Relaxed structures: Na2LiTaS4

In Na2LiTaS4, one Ta atom in 4 was replaced by Zr, Mo or W. All runs used one cell of 32 atoms, in which the atoms and the lattice relaxed.

Na2LiTaS4 (P-42m), relaxed in r2SCAN (VASP):
{"group": "P-42m", "cell": {"a": 6.865, "c": 6.096}, "sites": [["Li", "1b", 0.5, 0.5, 0.5], ["Na", "2e", 0, 0.5, 0], ["S", "4n", 0.3111, 0.3111, 0.2213], ["Ta", "1d", 0.5, 0.5, 0]]}

Na2LiTaS4 (P-42m), relaxed in PBEsol (VASP):
{"group": "P-42m", "cell": {"a": 6.858, "c": 6.052}, "sites": [["Li", "1b", 0.5, 0.5, 0.5], ["Na", "2e", 0, 0.5, 0], ["S", "4n", 0.3113, 0.3113, 0.2229], ["Ta", "1d", 0.5, 0.5, 0]]}

Na2LiTaS4 (P-42m), relaxed in SOGGA (VASP):
{"group": "P-42m", "cell": {"a": 6.841, "c": 6.031}, "sites": [["Li", "1b", 0.5, 0.5, 0.5], ["Na", "2e", 0, 0.5, 0], ["S", "4n", 0.3111, 0.3111, 0.2235], ["Ta", "1d", 0.5, 0.5, 0]]}

Na2LiTaS4 (P-42m), relaxed in AM05 (SIESTA):
{"group": "P-42m", "cell": {"a": 6.847, "c": 6.09}, "sites": [["Li", "1b", 0.5, 0.5, 0.5], ["Na", "2e", 0, 0.5, 0], ["S", "4n", 0.3109, 0.3109, 0.2207], ["Ta", "1d", 0.5, 0.5, 0]]}

Zr substituting for Ta in Na2LiTaS4 (P-42m), 1 in 4, spin-polarized, relaxed in r2SCAN (VASP):
{"group": "I-42m", "cell": {"a": 13.775, "c": 12.224}, "sites": [["Li", "4d", 0, 0.5, 0.25], ["Li", "4e", 0, 0, 0.2524], ["Na", "8f", 0, 0.2509, 0], ["Na", "8g", 0, 0.2502, 0.5], ["S", "8i", 0.0943, 0.0943, 0.3901], ["S", "8i", 0.0985, 0.0985, 0.8829], ["S", "16j", 0.094, 0.4059, 0.6104], ["Ta", "2b", 0, 0, 0.5], ["Ta", "4c", 0, 0.5, 0], ["Zr", "2a", 0, 0, 0]]}

Zr substituting for Ta in Na2LiTaS4 (P-42m), 1 in 4, spin-polarized, relaxed in PBEsol (VASP):
{"group": "I-42m", "cell": {"a": 13.747, "c": 12.129}, "sites": [["Li", "4d", 0, 0.5, 0.25], ["Li", "4e", 0, 0, 0.251], ["Na", "8f", 0, 0.2505, 0], ["Na", "8g", 0, 0.2504, 0.5], ["S", "8i", 0.0942, 0.0942, 0.3891], ["S", "8i", 0.0982, 0.0982, 0.8822], ["S", "16j", 0.094, 0.4059, 0.6113], ["Ta", "2b", 0, 0, 0.5], ["Ta", "4c", 0, 0.5, 0], ["Zr", "2a", 0, 0, 0]]}

Zr substituting for Ta in Na2LiTaS4 (P-42m), 1 in 4, spin-polarized, relaxed in SOGGA (VASP):
{"group": "I-42m", "cell": {"a": 13.725, "c": 12.086}, "sites": [["Li", "4d", 0, 0.5, 0.25], ["Li", "4e", 0, 0, 0.2511], ["Na", "8f", 0, 0.2506, 0], ["Na", "8g", 0, 0.2504, 0.5], ["S", "8i", 0.0943, 0.0943, 0.3888], ["S", "8i", 0.0982, 0.0982, 0.8819], ["S", "16j", 0.094, 0.4058, 0.6116], ["Ta", "2b", 0, 0, 0.5], ["Ta", "4c", 0, 0.5, 0], ["Zr", "2a", 0, 0, 0]]}

Zr substituting for Ta in Na2LiTaS4 (P-42m), 1 in 4, spin-polarized, relaxed in HSE06 (VASP):
{"group": "I-42m", "cell": {"a": 13.838, "c": 12.229}, "sites": [["Li", "4d", 0, 0.5, 0.25], ["Li", "4e", 0, 0, 0.2524], ["Na", "8f", 0, 0.2524, 0], ["Na", "8g", 0, 0.2498, 0.5], ["S", "8i", 0.0935, 0.0935, 0.3903], ["S", "8i", 0.0977, 0.0977, 0.8837], ["S", "16j", 0.0932, 0.4065, 0.6101], ["Ta", "2b", 0, 0, 0.5], ["Ta", "4c", 0, 0.5, 0], ["Zr", "2a", 0, 0, 0]]}

Zr substituting for Ta in Na2LiTaS4 (P-42m), 1 in 4, spin-polarized, relaxed in AM05 (SIESTA):
{"group": "I-42m", "cell": {"a": 13.732, "c": 12.206}, "sites": [["Li", "4d", 0, 0.5, 0.25], ["Li", "4e", 0, 0, 0.2511], ["Na", "8f", 0, 0.2506, 0], ["Na", "8g", 0, 0.2505, 0.5], ["S", "8i", 0.0944, 0.0944, 0.3902], ["S", "8i", 0.0986, 0.0986, 0.883], ["S", "16j", 0.0941, 0.4057, 0.6102], ["Ta", "2b", 0, 0, 0.5], ["Ta", "4c", 0, 0.5, 0], ["Zr", "2a", 0, 0, 0]]}

Mo substituting for Ta in Na2LiTaS4 (P-42m), 1 in 4, spin-polarized, relaxed in r2SCAN (VASP):
{"group": "I-42m", "cell": {"a": 13.718, "c": 12.141}, "sites": [["Li", "4d", 0, 0.5, 0.25], ["Li", "4e", 0, 0, 0.2474], ["Mo", "2a", 0, 0, 0], ["Na", "8f", 0, 0.2497, 0], ["Na", "8g", 0, 0.2499, 0.5], ["S", "8i", 0.0938, 0.0938, 0.8922], ["S", "8i", 0.0944, 0.0944, 0.3887], ["S", "16j", 0.0945, 0.4054, 0.111], ["Ta", "2b", 0, 0, 0.5], ["Ta", "4c", 0, 0.5, 0]]}

Mo substituting for Ta in Na2LiTaS4 (P-42m), 1 in 4, spin-polarized, relaxed in PBEsol (VASP):
{"group": "I-42m", "cell": {"a": 13.695, "c": 12.071}, "sites": [["Li", "4d", 0, 0.5, 0.25], ["Li", "4e", 0, 0, 0.2488], ["Mo", "2a", 0, 0, 0], ["Na", "8f", 0, 0.2492, 0], ["Na", "8g", 0, 0.25, 0.5], ["S", "8i", 0.0929, 0.0929, 0.8903], ["S", "8i", 0.0944, 0.0944, 0.388], ["S", "16j", 0.0945, 0.4054, 0.1116], ["Ta", "2b", 0, 0, 0.5], ["Ta", "4c", 0, 0.5, 0]]}

Mo substituting for Ta in Na2LiTaS4 (P-42m), 1 in 4, spin-polarized, relaxed in SOGGA (VASP):
{"group": "I-42m", "cell": {"a": 13.661, "c": 12.028}, "sites": [["Li", "4d", 0, 0.5, 0.25], ["Li", "4e", 0, 0, 0.2483], ["Mo", "2a", 0, 0, 0], ["Na", "8f", 0, 0.2493, 0], ["Na", "8g", 0, 0.2499, 0.5], ["S", "8i", 0.093, 0.093, 0.8902], ["S", "8i", 0.0945, 0.0945, 0.3876], ["S", "16j", 0.0946, 0.4053, 0.1119], ["Ta", "2b", 0, 0, 0.5], ["Ta", "4c", 0, 0.5, 0]]}

Mo substituting for Ta in Na2LiTaS4 (P-42m), 1 in 4, spin-polarized, relaxed in HSE06 (VASP):
{"group": "I-42m", "cell": {"a": 13.759, "c": 12.167}, "sites": [["Li", "4d", 0, 0.5, 0.25], ["Li", "4e", 0, 0, 0.2487], ["Mo", "2a", 0, 0, 0], ["Na", "8f", 0, 0.249, 0], ["Na", "8g", 0, 0.2501, 0.5], ["S", "8i", 0.0921, 0.0921, 0.8909], ["S", "8i", 0.0938, 0.0938, 0.3893], ["S", "16j", 0.0939, 0.406, 0.1105], ["Ta", "2b", 0, 0, 0.5], ["Ta", "4c", 0, 0.5, 0]]}

Mo substituting for Ta in Na2LiTaS4 (P-42m), 1 in 4, spin-polarized, relaxed in AM05 (SIESTA):
{"group": "I-42m", "cell": {"a": 13.677, "c": 12.149}, "sites": [["Li", "4d", 0, 0.5, 0.25], ["Li", "4e", 0, 0, 0.2483], ["Mo", "2a", 0, 0, 0], ["Na", "8f", 0, 0.2494, 0], ["Na", "8g", 0, 0.2499, 0.5], ["S", "8i", 0.0935, 0.0935, 0.8912], ["S", "8i", 0.0945, 0.0945, 0.3891], ["S", "16j", 0.0946, 0.4052, 0.1105], ["Ta", "2b", 0, 0, 0.5], ["Ta", "4c", 0, 0.5, 0]]}

W substituting for Ta in Na2LiTaS4 (P-42m), 1 in 4, spin-polarized, relaxed in r2SCAN (VASP):
{"group": "I-42m", "cell": {"a": 13.729, "c": 12.126}, "sites": [["Li", "4d", 0, 0.5, 0.25], ["Li", "4e", 0, 0, 0.2471], ["Na", "8f", 0, 0.2501, 0], ["Na", "8g", 0, 0.2498, 0.5], ["S", "8i", 0.0944, 0.0944, 0.3885], ["S", "8i", 0.0944, 0.0944, 0.8928], ["S", "16j", 0.0945, 0.4055, 0.1111], ["Ta", "2b", 0, 0, 0.5], ["Ta", "4c", 0, 0.5, 0], ["W", "2a", 0, 0, 0]]}

W substituting for Ta in Na2LiTaS4 (P-42m), 1 in 4, spin-polarized, relaxed in PBEsol (VASP):
{"group": "I-42m", "cell": {"a": 13.697, "c": 12.076}, "sites": [["Li", "4d", 0, 0.5, 0.25], ["Li", "4e", 0, 0, 0.2492], ["Na", "8f", 0, 0.2495, 0], ["Na", "8g", 0, 0.25, 0.5], ["S", "8i", 0.0932, 0.0932, 0.89], ["S", "8i", 0.0944, 0.0944, 0.388], ["S", "16j", 0.0944, 0.4054, 0.1116], ["Ta", "2b", 0, 0, 0.5], ["Ta", "4c", 0, 0.5, 0], ["W", "2a", 0, 0, 0]]}

W substituting for Ta in Na2LiTaS4 (P-42m), 1 in 4, spin-polarized, relaxed in SOGGA (VASP):
{"group": "I-42m", "cell": {"a": 13.663, "c": 12.03}, "sites": [["Li", "4d", 0, 0.5, 0.25], ["Li", "4e", 0, 0, 0.2489], ["Na", "8f", 0, 0.2495, 0], ["Na", "8g", 0, 0.2499, 0.5], ["S", "8i", 0.0933, 0.0933, 0.8898], ["S", "8i", 0.0945, 0.0945, 0.3876], ["S", "16j", 0.0946, 0.4052, 0.1119], ["Ta", "2b", 0, 0, 0.5], ["Ta", "4c", 0, 0.5, 0], ["W", "2a", 0, 0, 0]]}

W substituting for Ta in Na2LiTaS4 (P-42m), 1 in 4, spin-polarized, relaxed in HSE06 (VASP):
{"group": "I-42m", "cell": {"a": 13.781, "c": 12.134}, "sites": [["Li", "4d", 0, 0.5, 0.25], ["Li", "4e", 0, 0, 0.2473], ["Na", "8f", 0, 0.25, 0], ["Na", "8g", 0, 0.2498, 0.5], ["S", "8i", 0.0935, 0.0935, 0.8927], ["S", "8i", 0.0937, 0.0937, 0.389], ["S", "16j", 0.0938, 0.4062, 0.1107], ["Ta", "2b", 0, 0, 0.5], ["Ta", "4c", 0, 0.5, 0], ["W", "2a", 0, 0, 0]]}

W substituting for Ta in Na2LiTaS4 (P-42m), 1 in 4, spin-polarized, relaxed in AM05 (SIESTA):
{"group": "I-42m", "cell": {"a": 13.676, "c": 12.146}, "sites": [["Li", "4d", 0, 0.5, 0.25], ["Li", "4e", 0, 0, 0.2487], ["Na", "8f", 0, 0.2495, 0], ["Na", "8g", 0, 0.2499, 0.5], ["S", "8i", 0.0937, 0.0937, 0.8911], ["S", "8i", 0.0945, 0.0945, 0.389], ["S", "16j", 0.0946, 0.4052, 0.1105], ["Ta", "2b", 0, 0, 0.5], ["Ta", "4c", 0, 0.5, 0], ["W", "2a", 0, 0, 0]]}
